Relaxed structures: U2Ru2Sn

Films of U2Ru2Sn with (100) faces were cut to different thicknesses. Each has the bulk's composition, and bare surfaces. Indices refer to the conventional cell of the ordered crystal (P4/mbm). The in-plane lattice was held at the bulk's, and all atoms relaxed.

The (100) surface of U2Ru2Sn (P4/mbm), 3.7 Å film, relaxed in r2SCAN:
5
Lattice="7.5279 0 0 0 3.4642 0 0 0 15.4774" pbc="T T F"
U 1.003 1.732 6.574
Ru 6.324 0 7.052
Sn 3.764 0 7.739
Ru 1.204 0 8.426
U 6.525 1.732 8.903

The (100) surface of U2Ru2Sn (P4/mbm), 3.7 Å film, relaxed in PBEsol:
5
Lattice="7.4617 0 0 0 3.4406 0 0 0 15.4774" pbc="T T F"
U 1.055 1.72 6.632
Ru 6.285 0 6.999
Sn 3.731 0 7.739
Ru 1.177 0 8.478
U 6.407 1.72 8.846

The (100) surface of U2Ru2Sn (P4/mbm), 7.5 Å film, relaxed in r2SCAN:
10
Lattice="7.5279 0 0 0 3.4642 0 0 0 19.2082" pbc="T T F"
U 1.073 1.732 6.727
Ru 6.632 0 6.866
Sn 3.725 0 7.596
Ru 1.138 0 8.864
U 6.252 1.732 8.919
Ru 4.902 0 10.344
U 2.488 1.732 10.289
Sn 7.489 0 11.612
Ru 2.868 0 12.343
U 4.837 1.732 12.482

The (100) surface of U2Ru2Sn (P4/mbm), 7.5 Å film, relaxed in PBEsol:
10
Lattice="7.4617 0 0 0 3.4406 0 0 0 19.2082" pbc="T T F"
U 1.062 1.72 6.753
Ru 6.559 0 6.877
Sn 3.707 0 7.609
Ru 1.117 0 8.862
U 6.209 1.72 8.924
Ru 4.848 0 10.346
U 2.478 1.72 10.284
Sn 7.438 0 11.599
Ru 2.828 0 12.331
U 4.793 1.72 12.455

The (100) surface of U2Ru2Sn (P4/mbm), 11.2 Å film, relaxed in r2SCAN:
15
Lattice="7.5279 0 0 0 3.4642 0 0 0 22.939" pbc="T T F"
U 0.977 1.732 6.696
Ru 6.542 0 6.855
Sn 3.673 0 7.551
Ru 1.077 0 8.781
U 6.163 1.732 8.936
U 2.51 1.732 10.225
Ru 4.774 0 10.39
Sn 0 0 11.47
Ru 2.754 0 12.549
U 5.017 1.732 12.714
U 1.365 1.732 14.003
Ru 6.451 0 14.158
Sn 3.855 0 15.388
Ru 0.986 0 16.084
U 6.551 1.732 16.243

The (100) surface of U2Ru2Sn (P4/mbm), 11.2 Å film, relaxed in PBEsol:
15
Lattice="7.4617 0 0 0 3.4406 0 0 0 22.939" pbc="T T F"
U 0.987 1.72 6.739
Ru 6.486 0 6.887
Sn 3.663 0 7.581
Ru 1.074 0 8.803
U 6.129 1.72 8.951
U 2.512 1.72 10.245
Ru 4.732 0 10.401
Sn 0 0 11.47
Ru 2.73 0 12.538
U 4.95 1.72 12.694
U 1.333 1.72 13.988
Ru 6.388 0 14.136
Sn 3.799 0 15.358
Ru 0.976 0 16.052
U 6.475 1.72 16.2
